Relaxed structures: Au2CuSn3

The amount of As in Au2CuSn3 was varied, by putting it in place of one Sn atom (next to 4 Au and 2 Cu) in cells of 24 and 12 atoms. In each cell the atoms and the lattice relaxed.

Au2CuSn3 (Cmc21), relaxed in LDA (VASP):
{"group": "Cmc2_1", "cell": {"a": 4.197, "b": 22.184, "c": 5.314}, "sites": [["Au", "4a", 0, 0.1671, 0.5022], ["Au", "4a", 0, 0.4937, 0.9996], ["Cu", "4a", 0, 0.1694, 0.001], ["Sn", "4a", 0, 0.0605, 0.2309], ["Sn", "4a", 0, 0.278, 0.7411], ["Sn", "4a", 0, 0.3853, 0.2752]]}

Au2CuSn3 (Cmc21), relaxed in r2SCAN+D3(BJ) (VASP):
{"group": "Cmc2_1", "cell": {"a": 4.219, "b": 22.354, "c": 5.36}, "sites": [["Au", "4a", 0, 0.1671, 0.5022], ["Au", "4a", 0, 0.493, 0.9994], ["Cu", "4a", 0, 0.1694, 0.0013], ["Sn", "4a", 0, 0.0606, 0.2299], ["Sn", "4a", 0, 0.2778, 0.7418], ["Sn", "4a", 0, 0.3855, 0.2753]]}

Au2CuSn3 (Cmc21), relaxed in PBEsol (SIESTA):
{"group": "Cmc2_1", "cell": {"a": 4.257, "b": 22.491, "c": 5.368}, "sites": [["Au", "4a", 0, 0.1668, 0.5023], ["Au", "4a", 0, 0.494, 0.999], ["Cu", "4a", 0, 0.1698, 0.0012], ["Sn", "4a", 0, 0.0603, 0.2296], ["Sn", "4a", 0, 0.2777, 0.7428], ["Sn", "4a", 0, 0.3857, 0.2752]]}

As substituting for Sn (next to 4 Au and 2 Cu) in Au2CuSn3 (Cmc21), 8.33% As, relaxed in LDA (VASP):
24
Lattice="-4.1957 -0.0464 5.2883 4.1986 0.032 5.2907 2.2013 11.0507 -0.0146" pbc="T T T"
Sn 0.011 1.316 1.427
Cu 0.052 3.732 2.622
Au 2.211 7.384 2.629
Au 0.101 10.909 2.617
Sn -2.054 2.528 3.815
Sn 2.142 2.514 3.801
Sn 0.087 6.135 3.972
Sn 4.271 6.195 4.057
Sn 2.186 9.719 4.082
Au -2.089 0.129 5.287
Au 2.108 0.148 5.263
Au 0.042 3.677 5.267
Au 4.218 3.713 5.271
Cu -1.957 7.312 5.303
Cu 2.083 7.357 5.306
As 0.057 8.438 6.465
Sn 4.253 8.524 6.482
Sn -2.071 4.894 6.639
Sn -0.023 1.311 6.716
Sn 2.116 4.919 6.651
Cu 0.028 3.734 7.919
Au 2.133 7.362 7.922
Au 0.1 10.739 7.89
Sn 2.248 9.708 9.369

As substituting for Sn (next to 4 Au and 2 Cu) in Au2CuSn3 (Cmc21), 8.33% As, relaxed in PBEsol (SIESTA):
24
Lattice="-4.2444 -0.053 5.3452 4.2484 0.0423 5.3485 2.2478 11.2324 -0.0104" pbc="T T T"
Sn 0.021 1.336 1.462
Cu 0.056 3.799 2.651
Au 2.253 7.523 2.653
Au 0.13 11.085 2.653
Sn 2.174 2.54 3.845
Sn -2.071 2.56 3.858
Sn 0.097 6.226 3.991
Sn 4.329 6.291 4.1
Sn 2.241 9.882 4.143
Au 2.14 0.154 5.326
Au 0.051 3.734 5.325
Au 4.268 3.769 5.33
Au -2.102 0.137 5.351
Cu -1.977 7.408 5.355
Cu 2.113 7.469 5.358
As 0.066 8.59 6.522
Sn 4.308 8.678 6.554
Sn -2.094 4.978 6.703
Sn 2.144 5.021 6.716
Sn -0.017 1.34 6.803
Cu 0.031 3.808 8.005
Au 2.154 7.513 8.009
Au 0.144 10.898 7.984
Sn 2.317 9.871 9.503

As substituting for Sn (next to 4 Au and 2 Cu) in Au2CuSn3 (Cmc21), 16.7% As, relaxed in LDA (VASP) (doubtful):
12
Lattice="4.1512 0 0 0 -0.0197 5.2673 2.0756 -11.0922 0.0415" pbc="T T T"
Cu 4.151 -3.674 0.072
As 2.076 -2.605 1.217
Sn 4.151 -6.128 1.375
Sn 2.076 -9.767 1.467
Cu 2.076 -7.33 2.636
Au 2.076 -0.305 2.571
Au 4.151 -3.684 2.655
Sn 4.151 -8.579 3.802
Sn 2.076 -4.917 4.033
Sn 4.151 -1.362 4.127
Au 4.151 -10.921 5.261
Au 2.076 -7.411 5.271

As substituting for Sn (next to 4 Au and 2 Cu) in Au2CuSn3 (Cmc21), 16.7% As, relaxed in r2SCAN+D3(BJ) (VASP):
12
Lattice="4.1606 0 0 0 -0.0318 5.3146 2.0803 -11.2117 0.0669" pbc="T T T"
Cu 4.161 -3.69 0.106
As 2.08 -2.642 1.23
Sn 4.161 -6.188 1.398
Sn 2.08 -9.871 1.495
Au 2.08 -0.333 2.576
Cu 2.08 -7.417 2.673
Au 4.161 -3.749 2.719
Sn 4.161 -8.682 3.842
Sn 2.08 -4.996 4.095
Sn 4.161 -1.384 4.164
Au 4.161 -11.018 5.313
Au 2.08 -7.508 5.334

As substituting for Sn (next to 4 Au and 2 Cu) in Au2CuSn3 (Cmc21), 16.7% As, relaxed in PBEsol (SIESTA):
12
Lattice="4.1999 0 0 0 -0.0144 5.3266 2.0999 -11.2642 0.0301" pbc="T T T"
Cu 4.2 -3.749 0.058
As 2.1 -2.629 1.209
Sn 4.2 -6.208 1.374
Sn 2.1 -9.917 1.493
Au 2.1 -0.309 2.608
Cu 2.1 -7.432 2.659
Au 4.2 -3.714 2.672
Sn 4.2 -8.721 3.838
Sn 2.1 -4.998 4.055
Sn 4.2 -1.38 4.193
Au 4.2 -11.093 5.32
Au 2.1 -7.53 5.323
